Relaxed structures: MgHg3S3Se

One point defect at a time was put into MgHg3S3Se: Mg vacancy; Mg-on-Hg antisite (next to 3 S and 1 Se). The perfect cell has 32 atoms. Its lattice was held, and the atoms relaxed.

MgHg3S3Se (R3m), relaxed in r2SCAN:
{"group": "R3m", "cell": {"a": 4.192, "c": 41.014}, "sites": [["Hg", "3a", 0, 0, 0.2531], ["Hg", "3a", 0, 0, 0.503], ["Hg", "3a", 0, 0, 0.7457], ["Mg", "3a", 0, 0, 0.9984], ["S", "3a", 0, 0, 0.0582], ["S", "3a", 0, 0, 0.3159], ["S", "3a", 0, 0, 0.5651], ["Se", "3a", 0, 0, 0.8107]]}

A neutral Mg vacancy in MgHg3S3Se (R3m), 32-atom cell, relaxed in r2SCAN:
{"group": "R3m", "cell": {"a": 8.383, "c": 41.014}, "sites": [["Hg", "3a", 0, 0, 0.259], ["Hg", "3a", 0, 0, 0.4972], ["Hg", "3a", 0, 0, 0.7468], ["Hg", "9b", 0.1688, 0.3376, 0.0759], ["Hg", "9b", 0.1689, 0.3378, 0.8291], ["Hg", "9b", 0.1756, 0.3513, 0.5896], ["Mg", "9b", 0.0028, 0.5014, 0.0022], ["S", "3a", 0, 0, 0.4363], ["S", "3a", 0, 0, 0.6845], ["S", "3a", 0, 0, 0.9467], ["S", "9b", 0.1684, 0.3368, 0.7682], ["S", "9b", 0.1692, 0.3384, 0.2744], ["S", "9b", 0.1704, 0.3408, 0.0164], ["Se", "3a", 0, 0, 0.1909], ["Se", "9b", 0.1681, 0.3362, 0.5232]]}

A neutral Mg vacancy in MgHg3S3Se (R3m), 32-atom cell, relaxed in PBEsol:
{"group": "R3m", "cell": {"a": 8.338, "c": 40.604}, "sites": [["Hg", "3a", 0, 0, 0.2534], ["Hg", "3a", 0, 0, 0.5026], ["Hg", "3a", 0, 0, 0.7422], ["Hg", "9b", 0.0025, 0.5012, 0.5042], ["Hg", "9b", 0.0043, 0.5022, 0.2571], ["Hg", "9b", 0.0169, 0.5085, 0.7434], ["Mg", "9b", 0.1693, 0.3386, 0.3307], ["S", "3a", 0, 0, 0.053], ["S", "3a", 0, 0, 0.3157], ["S", "3a", 0, 0, 0.5639], ["S", "9b", 0.0011, 0.5005, 0.317], ["S", "9b", 0.0029, 0.5015, 0.5653], ["S", "9b", 0.0041, 0.502, 0.0593], ["Se", "3a", 0, 0, 0.8097], ["Se", "9b", 0.0027, 0.5014, 0.81]]}

A neutral Mg-on-Hg antisite (next to 3 S and 1 Se) in MgHg3S3Se (R3m), 32-atom cell, relaxed in r2SCAN:
{"group": "R3m", "cell": {"a": 8.383, "c": 41.014}, "sites": [["Hg", "3a", 0, 0, 0.4972], ["Hg", "3a", 0, 0, 0.7468], ["Hg", "9b", 0.0018, 0.5009, 0.2545], ["Hg", "9b", 0.1667, 0.3334, 0.0803], ["Hg", "9b", 0.168, 0.3361, 0.8307], ["Mg", "3a", 0, 0, 0.0017], ["Mg", "3a", 0, 0, 0.2542], ["Mg", "9b", 0.0003, 0.5001, 0.0009], ["S", "3a", 0, 0, 0.435], ["S", "3a", 0, 0, 0.6837], ["S", "3a", 0, 0, 0.942], ["S", "9b", 0.0112, 0.5056, 0.941], ["S", "9b", 0.1667, 0.3334, 0.7685], ["S", "9b", 0.1668, 0.3336, 0.0175], ["Se", "3a", 0, 0, 0.191], ["Se", "9b", 0.1667, 0.3335, 0.5227]]}

A neutral Mg-on-Hg antisite (next to 3 S and 1 Se) in MgHg3S3Se (R3m), 32-atom cell, relaxed in PBEsol:
{"group": "R3m", "cell": {"a": 8.338, "c": 40.604}, "sites": [["Hg", "3a", 0, 0, 0.2529], ["Hg", "3a", 0, 0, 0.5028], ["Hg", "9b", 0.0001, 0.5, 0.2528], ["Hg", "9b", 0.0013, 0.5007, 0.5027], ["Hg", "9b", 0.1675, 0.335, 0.0786], ["Mg", "3a", 0, 0, 0.746], ["Mg", "3a", 0, 0, 0.9982], ["Mg", "9b", 0.1667, 0.3334, 0.3322], ["S", "3a", 0, 0, 0.0585], ["S", "3a", 0, 0, 0.316], ["S", "3a", 0, 0, 0.565], ["S", "9b", 0.0003, 0.5002, 0.3157], ["S", "9b", 0.1667, 0.3334, 0.8983], ["S", "9b", 0.1713, 0.3426, 0.3927], ["Se", "3a", 0, 0, 0.8098], ["Se", "9b", 0.1667, 0.3334, 0.144]]}
